Tetragonal Cs2CdMgI2Br4 from first principles

This crystal was modelled from Cs2CaMgBr6 (Fm-3m) by replacing 33.3% of the Br by I in an ordered pattern, then replacing Ca by Cd.

Method
r2SCAN: meta-GGA DFT (our DFT code), gave the structure
HSE06: hybrid DFT (VASP), at the r2SCAN geometry
PBEsol: plane-wave DFT (our DFT code), relaxed for itself

Computing times, on virtual CPUs of a shared Intel Xeon server
Method | k-points | One run
r2SCAN (our DFT code) | 4×4×4 | 2.7 min on 1 CPU
PBEsol (our DFT code) | 4×4×4 | 93 s on 1 CPU
r2SCAN+SOC (our DFT code) | 4×4×4 | 3.1 min on 2 CPUs
DD-r2SCANH (VASP) | 2×2×2 | not given
HSE06 (VASP) | 2×2×2 | not given
One run is the wall time to compute the 10-atom cell from scratch, at fixed geometry with those k-points, plus any analysis of its bands, orbitals and charges, which differs between methods. One run of DD-r2SCANH (VASP) leaves out the run for its permittivity. Semilocal runs correct the energies, forces and stresses of HSE06 (VASP) for a coarse k-mesh, and a single run's time leaves them out.

Spin-orbit coupling is left out of the properties listed below, though the crystal holds I. The formation energy's elemental references include the Br2 molecule and the I2 molecule. The HSE06 k-mesh is coarse, which can put its gap about 0.05 eV off.

Structure
{"space_group": "I4/mmm (No. 139)", "abc_angstrom": [7.792, 7.792, 11.772], "angles": [90, 90, 90], "sites": [["Mg", "2b", 0, 0, 0.5], ["Cd", "2a", 0, 0, 0], ["I", "4e", 0, 0, 0.2463], ["Br", "8h", 0.2577, 0.2577, 0], ["Cs", "4d", 0, 0.5, 0.25]]}

Mg has 4 Br at 2.67 and 2 I at 2.99 Å; Cd has 4 Br at 2.84 and 2 I at 2.90 Å.

Properties
Property | r2SCAN | HSE06 | PBEsol
Band gap (eV) | 1.75 | 2.17 | 1.12
Formation energy (eV/atom) | −1.649 | n/a | −1.463
Volume per atom (Å³) | 35.74 | n/a | 34.44
Mean static permittivity | 14.8 | n/a | n/a
Harmonic-mean electron mass (m_e) | 0.238 | 0.225 | 0.195
Harmonic-mean hole mass (m_e) | 0.95 | 0.94 | 0.86

In r2SCAN the gap is direct; the valence edge is mainly I p and Br p. The hybrid DD-r2SCANH in the program VASP disagrees on the band gap, giving 3.44 eV.

Stability
At 0 K, r2SCAN finds a vibration that is very soft or unstable.